Relaxed structures: Ga4NPAs2

The N and P atoms of Ga4NPAs2 were arranged in different patterns on the sites that they share. All patterns used one cell of 16 atoms with 4 of these sites, and the atoms and the lattice relaxed.

Ga4NPAs2 (Amm2), relaxed in PBEsol (VASP):
{"group": "Amm2", "cell": {"a": 3.764, "b": 7.539, "c": 10.654}, "sites": [["As", "4d", 0, 0.2482, 0.6259], ["Ga", "2a", 0, 0, 0.4748], ["Ga", "2a", 0, 0, 0.9958], ["Ga", "4e", 0.5, 0.2225, 0.2661], ["N", "2b", 0.5, 0, 0.3732], ["P", "2b", 0.5, 0, 0.8722]]}

Ga4NPAs2 (P-42m), Imm2 order with 100% unlike pairs, relaxed in PBEsol (VASP):
{"group": "P-42m", "cell": {"a": 5.305, "c": 5.333}, "sites": [["As", "2e", 0, 0.5, 0], ["Ga", "4n", 0.2265, 0.2265, 0.2821], ["N", "1c", 0, 0, 0.5], ["P", "1b", 0.5, 0.5, 0.5]]}

Ga4NPAs2 (Amm2), Imm2 order with 50% unlike pairs, relaxed in PBEsol (VASP):
{"group": "Amm2", "cell": {"a": 3.764, "b": 7.539, "c": 10.653}, "sites": [["As", "4e", 0.5, 0.2482, 0.6259], ["Ga", "2b", 0.5, 0, 0.4748], ["Ga", "2b", 0.5, 0, 0.9957], ["Ga", "4d", 0, 0.2225, 0.2661], ["N", "2a", 0, 0, 0.3732], ["P", "2a", 0, 0, 0.8722]]}
